Relaxed structures: BaCa2Zn2Ga2

Films of BaCa2Zn2Ga2 with (11-20) faces were cut to different thicknesses. Each has the bulk's composition, and bare surfaces. Indices refer to the conventional cell of the ordered crystal (R-3m). The in-plane lattice was held at the bulk's, and all atoms relaxed.

The (11-20) surface of BaCa2Zn2Ga2 (R-3m), 4.5 Å film, relaxed in r2SCAN:
14
Lattice="10.6213 0.0077 0 -1.9916 7.7017 0 0 0 15.273" pbc="T T F"
Ca 5.443 2.309 6.092
Ca 3.187 5.4 6.092
Ga 2.281 2.36 6.623
Ga 6.348 5.349 6.623
Zn 3.072 0.043 6.783
Ba -0.996 3.851 6.78
Zn 5.558 7.667 6.783
Ba 0 0 8.493
Zn 6.553 3.816 8.491
Zn 2.076 3.894 8.491
Ga 7.344 1.499 8.65
Ga 1.286 6.211 8.65
Ca 4.183 1.549 9.181
Ca 4.447 6.16 9.181

The (11-20) surface of BaCa2Zn2Ga2 (R-3m), 4.5 Å film, relaxed in PBEsol:
14
Lattice="10.4837 0 0 -1.9713 7.6233 0 0 0 15.273" pbc="T T F"
Ca 5.374 2.274 6.097
Ca 3.138 5.35 6.097
Ga 2.229 2.341 6.617
Ga 6.284 5.282 6.617
Zn 3.058 0.044 6.765
Ba -0.986 3.812 6.845
Zn 5.454 7.579 6.765
Ba 0 0 8.428
Zn 6.44 3.767 8.508
Zn 2.073 3.856 8.508
Ga 7.27 1.47 8.656
Ga 1.243 6.153 8.656
Ca 4.124 1.538 9.176
Ca 4.388 6.085 9.176

The (11-20) surface of BaCa2Zn2Ga2 (R-3m), 6.8 Å film, relaxed in r2SCAN:
21
Lattice="10.6213 0.0077 0 -1.9916 7.7017 0 0 0 17.5461" pbc="T T F"
Ca 5.65 2.481 5.885
Ca 2.98 5.229 5.885
Ga 2.34 2.318 6.508
Ba -0.996 3.851 6.522
Ga 6.29 5.391 6.508
Zn 7.719 0.166 6.692
Zn 0.91 7.544 6.692
Ba 0 0 8.773
Ca 4.231 1.52 8.773
Ga 7.499 1.685 8.773
Zn 2.005 3.622 8.773
Zn 6.625 4.088 8.773
Ga 1.13 6.024 8.773
Ca 4.399 6.189 8.773
Zn 7.719 0.166 10.854
Zn 0.91 7.544 10.854
Ga 2.34 2.318 11.038
Ba -0.996 3.851 11.024
Ga 6.29 5.391 11.038
Ca 5.65 2.481 11.661
Ca 2.98 5.229 11.661

The (11-20) surface of BaCa2Zn2Ga2 (R-3m), 6.8 Å film, relaxed in PBEsol:
21
Lattice="10.4837 0 0 -1.9713 7.6233 0 0 0 17.5461" pbc="T T F"
Ca 5.481 2.303 5.741
Ca 3.031 5.32 5.741
Ga 2.351 2.434 6.516
Ga 6.161 5.189 6.516
Ba -0.986 3.812 6.602
Zn 7.374 0.015 6.766
Zn 1.138 7.608 6.766
Ba 0 0 8.773
Ga 7.515 1.632 8.773
Ca 4.331 1.75 8.773
Zn 1.854 3.614 8.773
Zn 6.658 4.01 8.773
Ca 4.181 5.873 8.773
Ga 0.998 5.991 8.773
Zn 7.374 0.015 10.78
Zn 1.138 7.608 10.78
Ba -0.986 3.812 10.944
Ga 2.351 2.434 11.03
Ga 6.161 5.189 11.03
Ca 5.481 2.303 11.805
Ca 3.031 5.32 11.805

The (11-20) surface of BaCa2Zn2Ga2 (R-3m), 9.1 Å film, relaxed in r2SCAN:
28
Lattice="10.6213 0.0077 0 -1.9916 7.7017 0 0 0 19.8191" pbc="T T F"
Ca 5.576 2.553 6.302
Ba -0.996 3.851 6.332
Ca 3.054 5.156 6.302
Ga 2.358 2.172 6.445
Ga 6.271 5.537 6.445
Zn 7.92 0.299 6.61
Zn 0.709 7.41 6.61
Ga 7.583 1.913 8.595
Zn 1.693 3.276 8.609
Zn 6.937 4.434 8.609
Ga 1.047 5.797 8.595
Ba 0 0 8.79
Ca 3.788 1.025 8.943
Ca 4.841 6.685 8.943
Ca 5.837 2.834 10.876
Ca 2.792 4.875 10.876
Ba -0.996 3.851 11.029
Zn 7.933 0.583 11.211
Ga 2.043 1.946 11.224
Ga 6.587 5.764 11.224
Zn 0.697 7.127 11.211
Zn 1.705 3.559 13.209
Zn 6.925 4.15 13.209
Ga 7.267 1.686 13.374
Ga 1.363 6.023 13.374
Ba 0 0 13.487
Ca 4.05 1.305 13.517
Ca 4.58 6.404 13.517

The (11-20) surface of BaCa2Zn2Ga2 (R-3m), 9.1 Å film, relaxed in PBEsol:
28
Lattice="10.4837 0 0 -1.9713 7.6233 0 0 0 19.8191" pbc="T T F"
Ca 5.52 2.515 6.346
Ca 2.992 5.108 6.346
Ba -0.986 3.812 6.418
Ga 2.305 2.15 6.485
Ga 6.207 5.473 6.485
Zn 7.834 0.32 6.627
Zn 0.678 7.303 6.627
Ga 7.521 1.904 8.642
Ga 0.991 5.719 8.642
Zn 1.624 3.203 8.676
Zn 6.889 4.421 8.676
Ba 0 0 8.789
Ca 3.753 1 8.939
Ca 4.76 6.623 8.939
Ca 5.746 2.812 10.88
Ca 2.767 4.812 10.88
Ba -0.986 3.812 11.03
Zn 7.875 0.609 11.143
Zn 0.638 7.014 11.143
Ga 1.977 1.907 11.177
Ga 6.535 5.716 11.177
Zn 1.664 3.491 13.192
Zn 6.849 4.132 13.192
Ga 7.193 1.662 13.334
Ga 1.319 5.962 13.334
Ba 0 0 13.402
Ca 3.978 1.297 13.473
Ca 4.534 6.327 13.473

The (11-20) surface of BaCa2Zn2Ga2 (R-3m), 11.4 Å film, relaxed in r2SCAN:
35
Lattice="10.6213 0.0077 0 -1.9916 7.7017 0 0 0 22.0922" pbc="T T F"
Ca 5.591 2.562 6.24
Ca 3.039 5.148 6.24
Ga 2.399 2.181 6.446
Ba -0.996 3.851 6.393
Ga 6.231 5.529 6.446
Zn 7.814 0.264 6.66
Zn 0.815 7.445 6.66
Ba 0 0 8.647
Zn 1.714 3.26 8.633
Zn 6.916 4.449 8.633
Ga 7.477 1.893 8.652
Ga 1.153 5.817 8.652
Ca 3.926 1.128 8.971
Ca 4.704 6.582 8.971
Zn 7.996 0.669 11.046
Ga 1.895 1.896 11.046
Ca 5.96 2.99 11.046
Ba -0.996 3.851 11.046
Ca 2.669 4.72 11.046
Ga 6.735 5.814 11.046
Zn 0.633 7.041 11.046
Ca 3.926 1.128 13.122
Ca 4.704 6.582 13.122
Ba 0 0 13.445
Ga 7.477 1.893 13.44
Ga 1.153 5.817 13.44
Zn 1.714 3.26 13.459
Zn 6.916 4.449 13.459
Zn 7.814 0.264 15.433
Zn 0.815 7.445 15.433
Ga 2.399 2.181 15.646
Ga 6.231 5.529 15.646
Ba -0.996 3.851 15.699
Ca 5.591 2.562 15.852
Ca 3.039 5.148 15.852

The (11-20) surface of BaCa2Zn2Ga2 (R-3m), 11.4 Å film, relaxed in PBEsol:
35
Lattice="10.4837 0 0 -1.9713 7.6233 0 0 0 22.0922" pbc="T T F"
Ca 5.518 2.516 6.296
Ca 2.994 5.107 6.296
Ga 2.345 2.158 6.484
Ba -0.986 3.812 6.464
Ga 6.168 5.465 6.484
Zn 7.725 0.281 6.681
Zn 0.787 7.343 6.681
Ba 0 0 8.664
Ga 7.409 1.879 8.685
Zn 1.646 3.207 8.671
Zn 6.867 4.416 8.671
Ga 1.104 5.745 8.685
Ca 3.86 1.103 8.999
Ca 4.653 6.52 8.999
Zn 7.94 0.685 11.046
Ga 1.803 1.852 11.046
Ca 5.875 2.966 11.046
Ba -0.986 3.812 11.046
Ca 2.638 4.657 11.046
Ga 6.709 5.771 11.046
Zn 0.572 6.938 11.046
Ca 3.86 1.103 13.093
Ca 4.653 6.52 13.093
Ba 0 0 13.428
Ga 7.409 1.879 13.407
Zn 1.646 3.207 13.421
Zn 6.867 4.416 13.421
Ga 1.104 5.745 13.407
Zn 7.725 0.281 15.411
Zn 0.787 7.343 15.411
Ga 2.345 2.158 15.608
Ba -0.986 3.812 15.628
Ga 6.168 5.465 15.608
Ca 5.518 2.516 15.796
Ca 2.994 5.107 15.796
